Relaxed structures: Nb2TiVSi4

A uniaxial stress strained Nb2TiVSi4 along [100]. Positive strain is tensile. Indices refer to the conventional cell of the ordered crystal (Pmm2). The atoms and the rest of the lattice relaxed, so that the only stress is the imposed one.

Nb2TiVSi4 (Pmm2), -1.2% uniaxial strain along [100], relaxed in PBEsol (VASP):
{"group": "Pmm2", "cell": {"a": 3.23, "b": 7.854, "c": 4.622}, "sites": [["Nb", "1b", 0, 0.5, 0.9963], ["Nb", "1d", 0.5, 0.5, 0.4992], ["Si", "2g", 0, 0.2374, 0.5982], ["Si", "2h", 0.5, 0.2443, 0.1101], ["Ti", "1a", 0, 0, 0.0008], ["V", "1c", 0.5, 0, 0.4931]]}

Nb2TiVSi4 (Pmm2), +1.2% uniaxial strain along [100], relaxed in PBEsol (VASP):
{"group": "Pmm2", "cell": {"a": 3.309, "b": 7.735, "c": 4.584}, "sites": [["Nb", "1b", 0, 0.5, 0.0051], ["Nb", "1d", 0.5, 0.5, 0.5072], ["Si", "2g", 0, 0.2379, 0.5906], ["Si", "2h", 0.5, 0.2434, 0.1013], ["Ti", "1a", 0, 0, 0.0083], ["V", "1c", 0.5, 0, 0.5017]]}

Nb2TiVSi4 (Pmm2), +2.4% uniaxial strain along [100], relaxed in PBEsol (VASP):
{"group": "Pmm2", "cell": {"a": 3.348, "b": 7.672, "c": 4.558}, "sites": [["Nb", "1b", 0, 0.5, 0.0108], ["Nb", "1d", 0.5, 0.5, 0.5125], ["Si", "2g", 0, 0.238, 0.5856], ["Si", "2h", 0.5, 0.2428, 0.0952], ["Ti", "1a", 0, 0, 0.0136], ["V", "1c", 0.5, 0, 0.5075]]}

Nb2TiVSi4 (Pmm2), +2.4% uniaxial strain along [100], other dimensions held, relaxed in PBEsol (VASP):
{"group": "Pmm2", "cell": {"a": 3.348, "b": 7.797, "c": 4.601}, "sites": [["Nb", "1b", 0, 0.5, 0.0048], ["Nb", "1d", 0.5, 0.5, 0.5069], ["Si", "2g", 0, 0.2381, 0.5905], ["Si", "2h", 0.5, 0.2437, 0.1019], ["Ti", "1a", 0, 0, 0.0084], ["V", "1c", 0.5, 0, 0.5013]]}
